Relaxed structures: CdMg3Sn2O8

Shear strain was applied to CdMg3Sn2O8 between [010] and [100]. The strain is the decrease of the right angle between them, in hundredths of a radian. Indices refer to the conventional cell of the ordered crystal (Imm2). Only the atoms relaxed in the strained cells.

CdMg3Sn2O8 (Imm2), +0.75% shear strain between [010] and [100], relaxed in PBEsol (VASP):
{"group": "C2", "cell": {"a": 8.786, "b": 8.784, "c": 6.144, "beta": 133.94}, "sites": [["Cd", "2a", 0, 0.4821, 0], ["Mg", "2b", 0, 0.2634, 0.5], ["Mg", "4c", 0.0001, 0.8747, 0.2486], ["O", "4c", 0.0012, 0.1224, 0.7693], ["O", "4c", 0.0013, 0.6357, 0.277], ["O", "4c", 0.2152, 0.8543, 0.7143], ["O", "4c", 0.2322, 0.8911, 0.2314], ["Sn", "4c", 0.25, 0.6241, 0.75]]}

CdMg3Sn2O8 (Imm2), +1.5% shear strain between [010] and [100], relaxed in PBEsol (VASP):
{"group": "C2", "cell": {"a": 8.753, "b": 8.784, "c": 6.145, "beta": 133.72}, "sites": [["Cd", "2a", 0, 0.4821, 0], ["Mg", "2b", 0, 0.2634, 0.5], ["Mg", "4c", 0.0002, 0.8747, 0.2487], ["O", "4c", 0.0023, 0.1224, 0.7704], ["O", "4c", 0.0027, 0.6357, 0.2783], ["O", "4c", 0.2152, 0.8543, 0.7133], ["O", "4c", 0.2323, 0.8911, 0.2305], ["Sn", "4c", 0.25, 0.6241, 0.7501]]}

CdMg3Sn2O8 (Imm2), +2.25% shear strain between [010] and [100], relaxed in PBEsol (VASP):
{"group": "C2", "cell": {"a": 8.72, "b": 8.784, "c": 6.145, "beta": 133.5}, "sites": [["Cd", "2a", 0, 0.4821, 0], ["Mg", "2b", 0, 0.2634, 0.5], ["Mg", "4c", 0.0003, 0.8747, 0.2488], ["O", "4c", 0.0035, 0.1224, 0.7716], ["O", "4c", 0.004, 0.6357, 0.2795], ["O", "4c", 0.2153, 0.8543, 0.7124], ["O", "4c", 0.2323, 0.8911, 0.2297], ["Sn", "4c", 0.25, 0.6241, 0.7502]]}
